Relaxed structures: NiPt

In NiPt, every Ni atom was replaced by Mn or Co. Each began in the structure of NiPt, and the atoms and the lattice relaxed within its symmetry.

NiPt (P4/mmm), spin-polarized, relaxed in vdW-DF (SIESTA):
{"group": "P4/mmm", "cell": {"a": 2.764, "c": 3.673}, "sites": [["Ni", "1d", 0.5, 0.5, 0.5], ["Pt", "1a", 0, 0, 0]]}

CoPt (P4/mmm), spin-polarized, relaxed in vdW-DF (SIESTA):
{"group": "P4/mmm", "cell": {"a": 2.74, "c": 3.775}, "sites": [["Co", "1d", 0.5, 0.5, 0.5], ["Pt", "1a", 0, 0, 0]]}
